Relaxed structures from a DFT study of interstitial Ru in Te (P3121)

They can include metastable forms and reference structures, such as a clean host or a free molecule. Learned potentials proposed many of the starting structures, and made any amorphous part.

A periodic cell (RuTe54, charge -2), relaxed in r2SCAN+rVV10:
55
Lattice="-13.4167 0 0 -6.7084 -11.6192 0 -6.7084 3.8731 11.8911" pbc="T T T"
Te -14.118 -8.971 0.05
Te -18.522 -8.852 0.033
Te -9.603 -8.706 0.006
Te -7.292 -4.893 0.025
Te -5.069 -1.012 -0.001
Te -16.02 -4.935 0.078
Te -9.596 -1.174 0.056
Te -16.72 -7.851 2.01
Te -12.334 -7.716 1.982
Te -7.808 -7.663 1.991
Te -9.925 -3.793 2.028
Te -5.402 -3.831 1.994
Te -7.739 -0.029 2.031
Te -12.269 0.062 1.973
Te -3.284 0.069 1.953
Te -14.306 -3.764 2.093
Te -18.46 -6.714 3.927
Te -14.064 -6.657 3.923
Te -9.562 -6.58 3.932
Te -11.724 -2.779 3.907
Te -9.526 0.992 3.945
Te -5.051 1.084 3.921
Te -7.151 -2.809 3.962
Te -16.174 -2.726 3.965
Te -13.976 1.083 3.954
Te -9.576 -8.75 5.935
Te -20.657 -4.962 5.909
Te -11.87 -4.945 5.897
Te -9.657 -1.211 5.864
Te -18.428 -1.137 5.871
Te -18.48 -8.782 5.968
Te -14.05 -8.758 5.979
Te -16.21 -4.856 5.972
Te -13.984 -1.046 5.991
Te -7.672 0.07 7.687
Te -18.777 -3.918 7.837
Te -21.205 -7.718 7.929
Te -16.691 -7.599 7.908
Te -12.271 -7.605 7.928
Te -10.062 -3.873 7.89
Te -16.736 0.007 7.905
Te -14.446 -3.758 7.963
Te -12.142 0.041 7.973
Te -20.839 -3.124 9.684
Te -18.675 0.967 9.816
Te -9.366 1.09 9.813
Te -22.964 -6.757 9.914
Te -18.481 -6.63 9.873
Te -14.033 -6.594 9.878
Te -11.734 -2.816 9.909
Te -16.353 -2.677 9.927
Te -13.953 1.058 9.897
Ru -20.825 -0.684 10.204
Te -18.757 -1.206 11.783
Te -7.393 2.842 11.885

A periodic cell (RuTe117, charge +2), relaxed in r2SCAN+rVV10:
118
Lattice="11.1806 11.6192 5.9455 -11.1806 11.6192 -5.9455 -6.7084 11.6192 11.8911" pbc="T T T"
Te -9.953 11.6 -3.993
Te -5.011 8.784 -1.977
Te -7.265 12.623 -1.99
Te -9.532 16.495 -2.001
Te -5.046 16.524 -2.003
Te -5.031 6.713 -0.009
Te -0.597 6.677 -0.026
Te -7.25 10.553 -0.005
Te -2.783 10.585 -0.016
Te -9.515 14.43 -0.017
Te -5.04 14.455 -0.022
Te -0.372 14.521 -0.038
Te -11.769 18.328 -0.033
Te -7.287 18.318 -0.012
Te -2.791 18.369 -0.02
Te -0.574 22.213 -0.016
Te -12.17 15.381 1.857
Te -9.994 19.356 1.945
Te -3.25 23.224 1.943
Te 3.443 3.844 1.975
Te -1.047 3.854 1.956
Te -3.24 7.739 1.974
Te 1.195 7.744 1.961
Te -5.479 11.623 1.97
Te -1.016 11.617 1.973
Te 3.411 11.634 1.99
Te -7.746 15.485 1.965
Te -3.294 15.497 1.96
Te -14.45 19.385 1.955
Te -5.492 19.365 1.954
Te -1.005 19.375 1.962
Te 3.488 19.411 2.01
Te 1.254 15.597 2.113
Te -2.842 4.907 3.924
Te -5.046 8.828 3.916
Te -0.598 8.795 3.943
Te 3.889 8.76 3.948
Te -7.287 12.644 3.945
Te -2.805 12.676 3.947
Te 6.11 12.667 3.938
Te -9.554 16.495 3.931
Te -11.789 20.361 3.938
Te -7.291 20.371 3.929
Te -2.802 20.391 3.938
Te -5.056 24.237 3.926
Te -0.565 24.257 3.942
Te 1.625 12.674 3.972
Te -5.058 16.529 3.959
Te -0.591 16.55 4.02
Te 3.884 16.539 4
Te 1.671 20.398 3.98
Te -7.288 10.583 5.928
Te -2.823 10.602 5.915
Te 1.643 10.583 5.926
Te 6.123 10.589 5.915
Te -9.551 14.444 5.923
Te 8.353 14.444 5.919
Te -5.052 14.453 5.934
Te -7.27 18.297 5.908
Te -2.806 18.325 5.933
Te -9.606 22.145 5.874
Te -14.005 22.199 5.942
Te -5 22.163 5.887
Te -0.539 22.178 5.924
Te -7.42 25.892 5.857
Te -2.818 26.022 5.868
Te 3.868 14.419 5.953
Te -0.587 14.452 5.969
Te -11.758 18.335 5.957
Te 1.667 18.327 5.963
Te -5.499 27.099 7.725
Te -3.096 23.126 7.791
Te -5.51 11.62 7.917
Te -1.051 11.611 7.914
Te 3.439 11.596 7.899
Te -7.753 15.467 7.887
Te -3.271 15.481 7.923
Te 1.211 15.486 7.938
Te 5.661 15.459 7.914
Te -5.494 19.331 7.897
Te -1.01 19.335 7.922
Te 3.467 19.332 7.941
Te -9.952 19.358 7.912
Te -12.198 23.215 7.919
Te -7.806 23.158 7.858
Te 1.274 23.2 7.896
Te -9.99 27.09 7.911
Te -5.135 23.969 9.704
Te -2.818 27.993 9.842
Te 1.626 12.636 9.886
Te -7.3 12.661 9.89
Te -2.822 12.656 9.905
Te 3.87 16.433 9.91
Te -9.532 16.513 9.878
Te -5.068 16.501 9.896
Te -0.583 16.516 9.915
Te -7.299 20.351 9.877
Te -2.802 20.351 9.899
Te 1.671 20.366 9.908
Te -0.571 24.191 9.867
Te -9.488 24.266 9.889
Te -7.144 28.229 9.864
Te -5.041 32.04 9.903
Ru -5.02 26.44 10.239
Te 6.136 18.401 11.842
Te -2.863 25.936 11.761
Te -5.057 14.437 11.881
Te -0.594 14.438 11.883
Te -2.818 18.294 11.886
Te 1.666 18.315 11.896
Te -0.58 22.162 11.881
Te -4.988 30.014 11.929
Te -5.037 22.094 11.953
Te 1.185 23.241 13.85
Te -1.032 19.347 13.858
Te 3.435 19.402 13.863
Te -1.089 27.151 13.951
Te 1.648 20.435 15.845

A periodic cell (RuTe117), relaxed in r2SCAN+rVV10:
118
Lattice="11.1806 11.6192 5.9455 -11.1806 11.6192 -5.9455 -6.7084 11.6192 11.8911" pbc="T T T"
Te -10.021 11.592 -3.951
Te -9.59 16.555 -1.95
Te -5.135 8.736 -1.928
Te -5.166 16.464 -1.889
Te -7.498 12.686 -1.836
Te -0.614 6.713 -0.006
Te -9.595 14.508 0.048
Te -11.799 18.315 0.015
Te -7.327 18.328 0.013
Te -2.873 18.306 0.023
Te -0.613 22.174 0.004
Te -5.085 6.638 0.053
Te -2.935 10.425 0.067
Te -7.391 10.573 0.074
Te -5.21 14.46 0.099
Te -0.537 14.491 0.054
Te 3.382 3.826 2.023
Te -1.045 3.85 2
Te -3.289 7.697 1.998
Te 1.171 7.72 1.981
Te -1.119 11.549 1.983
Te -5.571 11.597 2.022
Te 3.435 11.595 1.996
Te -12.242 15.488 2.019
Te -7.793 15.508 2.028
Te -3.349 15.472 2.025
Te 1.221 15.52 2.036
Te -14.466 19.32 1.986
Te -10.021 19.347 2.004
Te -1.086 19.349 2
Te -5.535 19.36 1.992
Te 3.378 19.355 1.99
Te -3.275 23.215 1.985
Te -2.846 4.871 3.982
Te -5.09 8.74 3.98
Te -0.614 8.758 3.973
Te 3.878 8.755 3.954
Te -2.863 12.606 3.982
Te 1.624 12.627 3.95
Te 6.118 12.636 3.971
Te -7.337 12.652 4.004
Te -9.591 16.544 4.027
Te -5.109 16.516 4.018
Te -0.626 16.53 3.978
Te 3.873 16.521 3.99
Te -11.85 20.341 3.957
Te -7.308 20.393 3.996
Te -2.86 20.405 3.986
Te 1.592 20.399 3.972
Te -0.619 24.25 3.984
Te -5.059 24.254 3.982
Te 1.633 10.558 5.922
Te -0.615 14.441 5.927
Te 3.873 14.431 5.95
Te -14.125 22.097 5.876
Te -9.612 22.346 5.926
Te -7.258 26.048 5.946
Te -2.855 10.543 5.964
Te -7.312 10.563 5.96
Te 6.121 10.568 5.95
Te 8.363 14.436 5.956
Te -9.563 14.464 5.986
Te -5.069 14.45 5.988
Te -11.824 18.329 5.976
Te -2.852 18.335 5.972
Te 1.615 18.324 5.958
Te -7.34 18.353 5.981
Te -5.015 22.197 5.968
Te -0.607 22.181 5.975
Te -2.83 26.05 5.973
Ru -10.274 24.272 7.631
Te -5.527 11.591 7.94
Te -1.032 11.578 7.913
Te 3.426 11.607 7.881
Te 5.667 15.433 7.935
Te 1.184 15.499 7.896
Te 3.401 19.348 7.935
Te -1.065 19.362 7.947
Te -5.476 27.095 7.928
Te -7.77 15.494 7.96
Te -3.258 15.49 7.954
Te -10.049 19.394 7.95
Te -5.543 19.379 7.954
Te -3.226 23.225 7.952
Te 1.182 23.228 7.966
Te -7.747 23.387 7.957
Te -10.049 26.945 8.002
Te -12.451 23.063 8.103
Te 1.652 12.711 9.79
Te -7.31 12.625 9.92
Te -2.814 12.586 9.915
Te -9.549 16.523 9.942
Te -5.066 16.507 9.925
Te -0.562 16.452 9.85
Te 3.896 16.503 9.897
Te -7.338 20.435 9.904
Te -2.844 20.371 9.94
Te 1.614 20.398 9.906
Te -4.98 24.274 9.944
Te -0.605 24.263 9.95
Te -7.275 28.119 9.919
Te -2.862 28.129 9.945
Te -5.104 31.974 9.894
Te -9.496 24.316 10.14
Te -5.087 14.437 11.906
Te -2.836 18.284 11.903
Te 1.629 18.291 11.855
Te 6.094 18.288 11.891
Te -5.057 22.2 11.902
Te -0.601 22.181 11.915
Te -2.836 26.059 11.929
Te -5.1 29.925 11.895
Te -0.652 14.258 12.049
Te -1.05 19.313 13.875
Te 3.393 19.318 13.864
Te 1.194 23.209 13.89
Te -1.045 27.108 13.902
Te 1.625 20.358 15.861

A periodic cell (RuTe117, charge -1, atomic moments summing to 0.8 μB), relaxed in r2SCAN+rVV10:
118
Lattice="11.1806 11.6192 5.9455 -11.1806 11.6192 -5.9455 -6.7084 11.6192 11.8911" pbc="T T T"
Te -9.964 11.582 -3.969
Te -5.012 8.719 -1.985
Te -7.246 12.635 -2.005
Te -9.546 16.501 -1.993
Te -5.115 16.583 -1.994
Te -5.064 6.642 -0.007
Te -7.251 10.581 -0.025
Te -9.534 14.434 -0.011
Te -5.091 14.509 -0.022
Te -0.632 14.464 -0.019
Te -11.812 18.268 -0.023
Te -2.809 18.312 -0.025
Te -7.324 18.356 -0.044
Te -0.568 22.164 -0.007
Te -0.637 6.522 0.067
Te -2.682 10.593 0.063
Te -10.026 19.307 1.943
Te -5.522 19.34 1.931
Te -0.996 19.322 1.939
Te -1.076 3.797 1.987
Te 3.414 3.849 1.97
Te -3.29 7.618 1.996
Te 1.114 7.701 1.975
Te -5.501 11.63 1.96
Te 3.45 11.569 2.014
Te -12.256 15.421 1.972
Te -7.748 15.478 1.957
Te -3.282 15.482 1.957
Te 1.187 15.475 1.965
Te -14.472 19.31 1.96
Te 3.463 19.318 1.955
Te -3.245 23.194 1.966
Te -0.959 11.642 2.105
Te -5.053 8.739 3.943
Te 3.849 8.851 3.916
Te -7.294 12.649 3.95
Te -9.575 16.474 3.928
Te -5.066 16.518 3.945
Te 3.884 16.488 3.945
Te -11.83 20.331 3.933
Te -7.322 20.348 3.913
Te -2.79 20.379 3.935
Te 1.678 20.364 3.941
Te -5.048 24.205 3.941
Te -2.862 4.845 3.96
Te -0.637 8.752 3.969
Te -2.81 12.648 4.006
Te 1.717 12.627 3.954
Te 6.183 12.651 3.969
Te -0.577 16.513 3.953
Te -0.58 24.236 3.955
Te -7.287 10.572 5.923
Te 1.643 10.556 5.936
Te 6.138 10.571 5.927
Te -9.544 14.413 5.913
Te 3.868 14.419 5.924
Te 8.32 14.356 5.922
Te -5.071 14.455 5.929
Te -0.581 14.452 5.945
Te -11.855 18.25 5.875
Te -7.314 18.256 5.854
Te -2.764 18.32 5.923
Te 1.675 18.309 5.926
Te -9.624 22.071 5.86
Te -4.966 22.071 5.858
Te -0.568 22.164 5.944
Te -2.847 25.998 5.938
Te -7.31 26.13 5.898
Te -2.835 10.561 5.961
Te -13.974 22.178 5.956
Te -7.693 23.244 7.656
Te -5.436 19.197 7.775
Te -5.506 11.59 7.916
Te -1.044 11.598 7.929
Te 3.417 11.58 7.921
Te -7.759 15.446 7.897
Te 5.652 15.446 7.916
Te -3.281 15.461 7.918
Te 1.191 15.48 7.929
Te -10.021 19.262 7.871
Te -1.036 19.367 7.92
Te 3.44 19.371 7.904
Te -3.293 23.122 7.876
Te -12.141 23.212 7.931
Te 1.188 23.23 7.919
Te -5.537 27.117 7.905
Te -10.03 27.203 7.901
Te -7.422 20.066 9.718
Te -5.228 24.13 9.848
Te -9.417 24.298 9.847
Te -7.293 12.611 9.899
Te -2.826 12.616 9.92
Te 1.609 12.583 9.891
Te -9.562 16.442 9.89
Te -5.076 16.478 9.898
Te -0.611 16.533 9.887
Te 3.878 16.561 9.866
Te -2.919 20.382 9.9
Te 1.642 20.396 9.886
Te -0.621 24.232 9.902
Te -2.882 28.022 9.902
Te -7.322 28.155 9.899
Te -5.059 31.973 9.892
Ru -7.46 22.53 10.174
Te -5.319 22.049 11.742
Te -5.068 14.41 11.881
Te -0.591 14.481 11.884
Te -2.867 18.321 11.878
Te 1.628 18.318 11.866
Te 6.096 18.295 11.869
Te -0.618 22.175 11.895
Te -2.868 25.968 11.914
Te -5.044 29.901 11.872
Te 3.43 19.344 13.846
Te -1.088 19.376 13.848
Te 1.211 23.21 13.858
Te -1.049 27.052 13.86
Te 1.655 20.378 15.833

A periodic cell (RuTe117, charge +1, atomic moments summing to 0.7 μB), relaxed in r2SCAN+rVV10:
118
Lattice="11.1806 11.6192 5.9455 -11.1806 11.6192 -5.9455 -6.7084 11.6192 11.8911" pbc="T T T"
Te -9.984 11.624 -3.992
Te -5.09 8.792 -1.98
Te -9.516 16.511 -2.006
Te -5.043 16.523 -1.978
Te -7.294 12.668 -1.939
Te -11.736 18.265 -0.072
Te -5.068 6.704 -0.024
Te -0.588 6.711 -0.033
Te -2.835 10.544 0.003
Te -7.299 10.58 0.014
Te -9.524 14.447 -0.013
Te -0.572 14.445 -0.02
Te -5.047 14.453 0.008
Te -7.238 18.302 -0.027
Te -2.779 18.301 -0.016
Te -0.553 22.204 -0.031
Te -9.85 19.226 1.841
Te 1.219 7.724 1.94
Te -12.214 15.454 1.949
Te -14.496 19.285 1.924
Te -5.442 19.33 1.941
Te -1.023 3.864 1.954
Te 3.456 3.87 1.957
Te -3.273 7.716 1.951
Te -5.503 11.607 1.986
Te -1.045 11.578 1.97
Te 3.433 11.587 1.951
Te -7.733 15.459 1.975
Te -3.25 15.459 1.988
Te 1.22 15.472 1.961
Te 3.431 19.323 1.988
Te -1.011 19.372 1.96
Te -3.265 23.228 1.96
Te -11.839 20.11 3.771
Te -2.833 4.868 3.926
Te -0.583 8.732 3.926
Te -5.076 8.756 3.945
Te 3.913 8.754 3.933
Te 1.642 12.621 3.928
Te 6.124 12.618 3.946
Te -5.048 16.504 3.949
Te 3.865 16.514 3.945
Te -0.576 16.573 3.904
Te -7.294 20.334 3.912
Te -2.816 20.392 3.939
Te -5.075 24.239 3.928
Te -7.294 12.633 3.967
Te -2.835 12.555 3.965
Te -9.527 16.479 3.95
Te 1.657 20.401 3.952
Te -0.579 24.271 3.95
Ru -11.76 22.59 4.289
Te -9.591 22.062 5.793
Te -2.913 10.413 5.878
Te 1.688 10.5 5.869
Te 6.144 10.548 5.929
Te -7.291 10.558 5.937
Te -9.527 14.423 5.937
Te 3.878 14.429 5.916
Te 8.367 14.441 5.928
Te -5.048 14.456 5.94
Te -0.58 14.537 5.888
Te -7.295 18.301 5.921
Te -2.825 18.324 5.919
Te 1.642 18.327 5.918
Te -5.076 22.186 5.92
Te -0.578 22.198 5.929
Te -2.81 26.038 5.906
Te -7.3 26.059 5.946
Te -11.777 18.207 6.002
Te -13.816 22.234 5.952
Te -1.012 11.671 7.727
Te 3.467 11.507 7.818
Te -5.488 11.591 7.91
Te -7.74 15.473 7.905
Te -3.297 15.548 7.91
Te 1.191 15.513 7.898
Te 5.655 15.467 7.887
Te 3.419 19.348 7.908
Te -10.03 19.364 7.917
Te -5.53 19.366 7.898
Te -1.039 19.358 7.904
Te -3.278 23.208 7.887
Te 1.199 23.224 7.921
Te -9.951 27.138 7.935
Te -5.489 27.089 7.901
Te -12.166 23.313 8.042
Te -7.807 23.257 7.99
Te 1.618 12.53 9.836
Te -7.267 12.647 9.878
Te -2.697 12.702 9.855
Te -9.529 16.501 9.887
Te -0.586 16.55 9.9
Te 3.858 16.468 9.876
Te -5.081 16.564 9.895
Te -7.312 20.409 9.879
Te -2.82 20.389 9.885
Te 1.647 20.384 9.898
Te -0.592 24.246 9.897
Te -9.524 24.276 9.938
Te -5.061 24.252 9.872
Te -7.261 28.136 9.897
Te -2.832 28.093 9.881
Te -5.019 32.001 9.893
Te 6.056 18.275 11.825
Te -5.046 14.492 11.866
Te -0.552 14.505 11.904
Te -2.805 18.324 11.869
Te 1.656 18.311 11.877
Te -5.062 22.184 11.857
Te -0.578 22.178 11.879
Te -2.839 26.027 11.863
Te -5.035 29.934 11.877
Te -0.998 19.334 13.837
Te 3.459 19.334 13.852
Te 1.21 23.207 13.859
Te -1.055 27.082 13.86
Te 1.679 20.369 15.837

A periodic cell (RuTe54), relaxed in r2SCAN+rVV10:
55
Lattice="-13.4167 0 0 -6.7084 -11.6192 0 -6.7084 3.8731 11.8911" pbc="T T T"
Te -18.485 -8.893 0.017
Te -9.542 -8.811 0.003
Te -7.295 -4.931 0.009
Te -4.979 -1.093 0.04
Te -9.506 -0.703 0.048
Te -14.239 -9.08 0.119
Ru -16.39 -10.088 1.599
Te -10.053 -3.87 1.948
Te -12.383 -7.809 1.99
Te -7.765 -7.726 1.978
Te -16.784 -7.552 2.046
Te -5.539 -3.873 2.014
Te -14.47 -3.832 1.971
Te -3.143 0.003 1.973
Te -12.038 0.129 2.042
Te -7.566 0.024 2.25
Te -9.569 -6.699 3.896
Te -16.207 -2.79 3.941
Te -11.758 -2.801 3.919
Te -14.05 -6.751 3.963
Te -7.309 -2.85 3.961
Te -13.894 1.134 3.977
Te -4.908 1.057 3.964
Te -18.586 -6.656 4.084
Te -9.378 1.173 4.162
Te -9.549 -8.828 5.889
Te -11.854 -4.936 5.907
Te -14.003 -8.862 6.046
Te -18.53 -8.812 6.028
Te -20.767 -4.987 5.976
Te -16.244 -4.88 5.962
Te -18.469 -1.07 5.992
Te -13.974 -0.976 5.958
Te -9.611 -1.193 6.058
Te -21.134 -7.743 7.869
Te -10.038 -3.856 7.915
Te -14.432 -3.821 7.942
Te -16.647 -7.702 7.967
Te -12.172 -7.731 7.981
Te -19.005 -3.898 7.971
Te -16.722 0.013 7.967
Te -7.758 -0.032 7.966
Te -12.2 0.087 7.971
Te -22.927 -6.563 9.707
Te -18.426 -6.74 9.93
Te -13.988 -6.745 9.926
Te -20.773 -2.917 9.917
Te -16.218 -2.821 9.882
Te -11.782 -2.8 9.867
Te -18.513 1.044 9.92
Te -13.972 1.107 9.923
Te -9.551 1.057 9.877
Te -9.572 -1.029 11.841
Te -18.564 -1.09 11.889
Te -7.33 2.757 11.852

A periodic cell (RuTe54), relaxed in r2SCAN+rVV10:
55
Lattice="-13.4167 0 0 -6.7084 -11.6192 0 -6.7084 3.8731 11.8911" pbc="T T T"
Te -18.397 -8.831 0.05
Te -14.025 -8.972 0.13
Te -2.921 -4.756 0.155
Te -3.265 0.03 1.933
Te -16.666 -7.787 2.014
Te -12.218 -7.772 2.01
Te -7.748 -7.715 1.952
Te -9.921 -3.902 1.971
Te -14.289 -3.809 2.02
Te -5.561 -3.828 1.982
Te -7.744 -0.082 1.978
Te -12.202 0.009 1.962
Te -18.459 -6.674 3.911
Te -13.998 -6.719 3.937
Te -9.501 -6.668 3.922
Te -11.732 -2.895 3.92
Te -16.211 -2.795 3.892
Te -9.518 0.968 3.917
Te -4.995 1.037 3.922
Te -13.976 1.095 3.894
Te -7.29 -2.759 3.962
Te -9.587 -1.16 5.843
Te -22.936 -8.795 5.932
Te -18.485 -8.783 5.933
Te -16.273 -4.932 5.885
Te -11.725 -4.949 5.894
Te -18.399 -1.093 5.893
Te -14.036 -1.009 5.903
Te -14.001 -8.789 5.969
Te -20.681 -4.887 5.955
Te -18.823 -3.853 7.844
Te -14.477 -3.842 7.85
Te -21.152 -7.708 7.91
Te -12.209 -7.735 7.931
Te -16.712 -7.644 7.885
Te -7.813 -0.098 7.896
Te -16.633 0.009 7.893
Te -12.243 0.094 7.871
Te -9.835 -3.845 8.016
Ru -9.233 -1.581 9.577
Te -18.47 -6.622 9.848
Te -16.201 -2.819 9.831
Te -14.001 1.112 9.844
Te -22.887 -6.717 9.906
Te -13.955 -6.691 9.871
Te -11.62 -2.781 9.899
Te -18.433 0.982 9.855
Te -9.62 1.087 9.855
Te -20.551 -2.949 10.02
Te -16.245 -4.918 11.875
Te -18.444 -1.12 11.881
Te -14.025 -1.015 11.85
Te -16.258 2.726 11.883
Te -20.693 2.816 11.868
Te -11.81 2.887 11.872

A periodic cell (RuTe54, charge +1, atomic moments summing to 0.7 μB), relaxed in r2SCAN+rVV10:
55
Lattice="-13.4167 0 0 -6.7084 -11.6192 0 -6.7084 3.8731 11.8911" pbc="T T T"
Te -18.494 -8.874 0.023
Te -11.782 -4.904 0.001
Te -7.371 -4.881 0.001
Te -5.15 -1.052 0.013
Te -13.97 -1.021 0.03
Te -16.317 -5.077 0.085
Te -12.164 -7.714 1.95
Te -7.696 0.026 1.899
Te -16.683 -7.726 1.99
Te -7.736 -7.705 1.964
Te -14.496 -3.855 1.973
Te -10.016 -3.833 1.987
Te -5.581 -3.814 1.955
Te -12.195 -0.001 2.014
Te -3.267 0.021 1.977
Te -9.438 1.133 3.814
Te -18.446 -6.687 3.896
Te -13.915 -6.659 3.9
Te -9.51 -6.684 3.911
Te -16.259 -2.794 3.907
Te -11.802 -2.818 3.932
Te -7.304 -2.81 3.943
Te -14.003 1.032 3.932
Te -5.023 1.061 3.931
Te -9.548 -8.801 5.926
Te -13.972 -8.731 5.901
Te -20.721 -4.941 5.929
Te -16.256 -4.922 5.908
Te -11.789 -4.927 5.943
Te -14.131 -1.104 5.892
Te -18.584 -8.91 6.039
Te -5.064 -1.02 5.951
Te -9.57 -0.849 5.955
Ru -10.309 1.106 7.526
Te -21.193 -7.733 7.926
Te -12.192 -7.695 7.913
Te -18.934 -3.872 7.905
Te -14.491 -3.866 7.91
Te -10.009 -3.829 7.913
Te -16.703 0.04 7.927
Te -16.802 -7.798 7.962
Te -7.755 0.169 8
Te -12.431 -0.18 8.091
Te -18.559 -6.673 9.937
Te -13.942 -6.665 9.874
Te -22.969 -6.648 9.874
Te -11.769 -2.899 9.913
Te -20.678 -2.815 9.856
Te -16.237 -2.809 9.871
Te -18.447 1.098 9.886
Te -14.15 1.177 9.955
Te -9.544 1.077 10.076
Te -20.709 -4.907 11.87
Te -16.235 -4.917 11.889
Te -16.266 2.839 11.855

A periodic cell (RuTe54, charge +2), relaxed in HSE06:
55
Lattice="-13.4167 0 0 -6.7084 -11.6192 0 -6.7084 3.8731 11.8911" pbc="T T T"
Te -9.549 -8.735 0.035
Te -11.75 -4.877 0.024
Te -7.27 -4.917 0.025
Te -9.434 -1.098 0.011
Te -5.066 -1.053 0.031
Te -16.688 -7.76 1.827
Te -12.194 -7.83 1.911
Te -12.344 -0.061 1.948
Te -7.609 -0.065 1.914
Te -7.836 -7.738 2.017
Te -10 -3.872 2.004
Te -14.499 -3.815 2.002
Te -5.506 -3.849 1.99
Te -3.293 -0.016 1.98
Te -9.608 0.723 3.792
Te -13.963 -6.872 3.901
Te -18.268 -6.654 3.913
Te -5.025 0.952 3.946
Te -9.543 -6.736 3.967
Te -11.727 -2.856 3.959
Te -7.235 -2.867 3.95
Te -16.216 -2.802 3.965
Te -13.961 0.989 3.957
Ru -16.145 -8.422 4.35
Te -14.009 -8.917 5.837
Te -18.239 -8.725 5.889
Te -22.981 -8.812 5.955
Te -20.679 -4.893 5.954
Te -16.177 -4.796 6.02
Te -11.747 -4.848 6.003
Te -18.474 -1.065 5.987
Te -14.006 -1.06 5.968
Te -9.487 -1.139 6.02
Te -21.234 -7.786 7.899
Te -18.971 -3.847 7.945
Te -12.249 -0.067 7.938
Te -16.727 0.001 7.949
Te -7.776 0.008 7.948
Te -12.381 -7.691 7.984
Te -16.741 -7.612 8.027
Te -9.979 -3.873 7.96
Te -14.478 -3.777 7.994
Te -22.911 -6.824 9.877
Te -14.033 -6.682 9.93
Te -11.724 -2.929 9.942
Te -20.689 -2.839 9.895
Te -16.231 -2.777 9.928
Te -18.437 1.017 9.912
Te -13.955 0.967 9.89
Te -9.54 1.052 9.865
Te -18.496 -6.699 9.959
Te -25.257 -5.077 11.861
Te -20.681 -4.939 11.889
Te -9.509 -0.922 11.878
Te -7.375 2.808 11.874

A periodic cell (RuTe54, charge +1, net moment 1 μB), relaxed in HSE06:
55
Lattice="-13.4167 0 0 -6.7084 -11.6192 0 -6.7084 3.8731 11.8911" pbc="T T T"
Te -9.499 -8.759 0.034
Te -13.987 -8.73 0.028
Te -5.051 -8.689 0.009
Te -11.664 -4.923 0.027
Te -7.274 -4.873 0.038
Te -5.06 -0.978 0.038
Te -12.202 -0.018 1.812
Te -9.859 -3.905 1.948
Te -7.735 -0.077 1.928
Te -16.75 -7.674 2.003
Te -12.245 -7.731 2.009
Te -7.751 -7.68 1.993
Te -14.568 -3.908 1.96
Te -5.521 -3.85 2.01
Te -3.33 0.023 2.017
Te -11.835 -3.104 3.823
Te -9.538 0.861 3.899
Te -13.815 1.071 3.881
Te -18.456 -6.67 3.97
Te -13.966 -6.734 3.971
Te -9.475 -6.709 3.958
Te -16.184 -2.864 3.97
Te -7.266 -2.87 3.963
Te -5.04 1.025 3.974
Ru -11.75 -0.628 4.379
Te -9.595 -1.148 5.872
Te -13.825 -0.946 5.941
Te -13.992 -8.754 6.006
Te -22.91 -8.747 5.958
Te -18.435 -8.696 6.007
Te -11.733 -4.998 6.021
Te -20.71 -4.894 5.995
Te -16.242 -4.919 5.98
Te -18.484 -1.026 5.979
Te -21.195 -7.71 7.941
Te -14.487 -3.919 7.947
Te -16.725 0.003 7.928
Te -12.235 -7.751 7.956
Te -16.73 -7.655 7.98
Te -10.031 -3.853 7.963
Te -18.969 -3.839 7.961
Te -12.219 0.112 8.042
Te -7.831 0.059 8.003
Te -13.98 -6.783 9.919
Te -22.92 -6.724 9.896
Te -18.456 -6.65 9.931
Te -16.182 -2.873 9.901
Te -20.678 -2.815 9.918
Te -11.781 -2.817 9.884
Te -18.4 0.979 9.91
Te -9.532 1.059 9.909
Te -13.974 1.076 9.957
Te -7.384 2.703 11.839
Te -9.604 -1.039 11.881
Te -16.184 2.788 11.866

A periodic cell (RuTe54), relaxed in HSE06:
55
Lattice="-13.4167 0 0 -6.7084 -11.6192 0 -6.7084 3.8731 11.8911" pbc="T T T"
Te -16.293 -5.108 0.047
Te -5.149 -1.045 0.02
Te -16.73 -7.768 1.937
Te -7.729 -7.758 1.937
Te -12.205 -7.746 1.905
Te -14.523 -3.922 1.934
Te -5.597 -3.829 1.941
Te -7.746 0.026 1.885
Te -3.308 -0.027 1.938
Te -10.04 -3.858 1.958
Te -12.233 -0.058 1.961
Te -18.444 -6.772 3.844
Te -9.482 1.071 3.784
Te -9.466 -6.763 3.88
Te -13.909 -6.741 3.867
Te -16.222 -2.887 3.886
Te -11.798 -2.887 3.897
Te -7.271 -2.827 3.913
Te -13.968 0.945 3.897
Te -4.996 1.004 3.908
Te -22.91 -8.801 5.886
Te -13.954 -8.769 5.873
Te -16.239 -4.944 5.862
Te -11.768 -4.936 5.893
Te -7.269 -4.91 5.891
Te -14.09 -1.115 5.87
Te -18.43 -1.009 5.925
Te -9.53 -0.861 5.898
Te -18.517 -9.01 6.03
Ru -10.256 1.036 7.537
Te -16.796 -7.901 7.927
Te -21.178 -7.78 7.875
Te -12.208 -7.759 7.864
Te -18.955 -3.887 7.868
Te -14.513 -3.928 7.866
Te -10.051 -3.861 7.867
Te -16.681 0.011 7.897
Te -12.401 -0.203 8.029
Te -7.773 0.166 7.96
Te -13.92 -6.765 9.83
Te -22.906 -6.728 9.823
Te -20.665 -2.851 9.81
Te -16.192 -2.902 9.845
Te -18.52 -6.786 9.898
Te -11.775 -2.965 9.859
Te -18.38 1.038 9.856
Te -14.08 1.067 9.912
Te -9.531 1.008 10.05
Te -20.67 -4.891 11.823
Te -18.436 -1.022 11.844
Te -20.67 2.812 11.849
Te -16.212 2.854 11.827
Te -25.167 -5.01 11.868
Te -16.186 -4.933 11.851
Te -14.038 -1 11.887
